Relaxed structures: CsNpCuS3

In CsNpCuS3, one Cu atom in 6 was replaced by Co or Ni. All runs used one cell of 36 atoms, in which the atoms and the lattice relaxed.

CsNpCuS3 (Cmcm), spin-polarized, relaxed in PBEsol:
{"group": "Cmcm", "cell": {"a": 3.921, "b": 15.113, "c": 10.073}, "sites": [["Cs", "4c", 0, 0.2596, 0.75], ["Cu", "4c", 0, 0.4668, 0.25], ["Np", "4a", 0, 0, 0], ["S", "4c", 0, 0.0528, 0.25], ["S", "8f", 0, 0.3871, 0.0583]]}

Co substituting for Cu in CsNpCuS3 (Cmcm), 1 in 6, spin-polarized, relaxed in PBEsol (doubtful):
{"group": "Amm2", "cell": {"a": 10.065, "b": 11.706, "c": 15.115}, "sites": [["Co", "2b", 0.5, 0, 0.8656], ["Cs", "2a", 0, 0, 0.0742], ["Cs", "2b", 0.5, 0, 0.5927], ["Cs", "4d", 0, 0.1669, 0.5733], ["Cs", "4e", 0.5, 0.1679, 0.0941], ["Cu", "2a", 0, 0, 0.7995], ["Cu", "4d", 0, 0.1669, 0.2999], ["Cu", "4e", 0.5, 0.1678, 0.3664], ["Np", "4c", 0.2503, 0, 0.3333], ["Np", "8f", 0.2503, 0.1651, 0.8335], ["S", "2a", 0, 0, 0.3859], ["S", "2b", 0.5, 0, 0.2805], ["S", "4c", 0.1905, 0, 0.7191], ["S", "4c", 0.3148, 0, 0.9448], ["S", "4d", 0, 0.166, 0.8864], ["S", "4e", 0.5, 0.1597, 0.7834], ["S", "8f", 0.1922, 0.1675, 0.2205], ["S", "8f", 0.3083, 0.1671, 0.4461]]}

Ni substituting for Cu in CsNpCuS3 (Cmcm), 1 in 6, spin-polarized, relaxed in PBEsol (doubtful):
{"group": "Amm2", "cell": {"a": 10.055, "b": 11.719, "c": 15.105}, "sites": [["Cs", "2a", 0, 0, 0.0739], ["Cs", "2b", 0.5, 0, 0.5935], ["Cs", "4d", 0, 0.1668, 0.5735], ["Cs", "4e", 0.5, 0.1673, 0.0934], ["Cu", "2a", 0, 0, 0.7998], ["Cu", "4d", 0, 0.1672, 0.2999], ["Cu", "4e", 0.5, 0.1676, 0.3662], ["Ni", "2b", 0.5, 0, 0.8655], ["Np", "4c", 0.2502, 0, 0.3333], ["Np", "8f", 0.251, 0.1653, 0.8337], ["S", "2a", 0, 0, 0.3859], ["S", "2b", 0.5, 0, 0.2804], ["S", "4c", 0.191, 0, 0.7196], ["S", "4c", 0.3133, 0, 0.9445], ["S", "4d", 0, 0.1663, 0.8863], ["S", "4e", 0.5, 0.1616, 0.7831], ["S", "8f", 0.1923, 0.1675, 0.2205], ["S", "8f", 0.3083, 0.1669, 0.4463]]}
